Relaxed structures: VS2

Sheets with different numbers of (0001) layers were taken from layered VS2, stacked as in the bulk. Each sheet stands free in vacuum, and its atoms and in-plane lattice relaxed.

A sheet of VS2 (P63/mmc), 4 layers, spin-polarized, relaxed in PBE+D3(BJ) (VASP):
12
Lattice="3.1341 0 0 -1.5671 2.7142 0 0 0 33.2844" pbc="T T F"
S 1.567 0.905 6.403
V 0 1.809 7.903
S 1.567 0.905 9.382
S 0 1.809 12.248
V 1.567 0.905 13.733
S 0 1.809 15.215
S 1.567 0.905 18.069
V 0 1.809 19.551
S 1.567 0.905 21.036
S 0 1.809 23.902
V 1.567 0.905 25.381
S 0 1.809 26.882
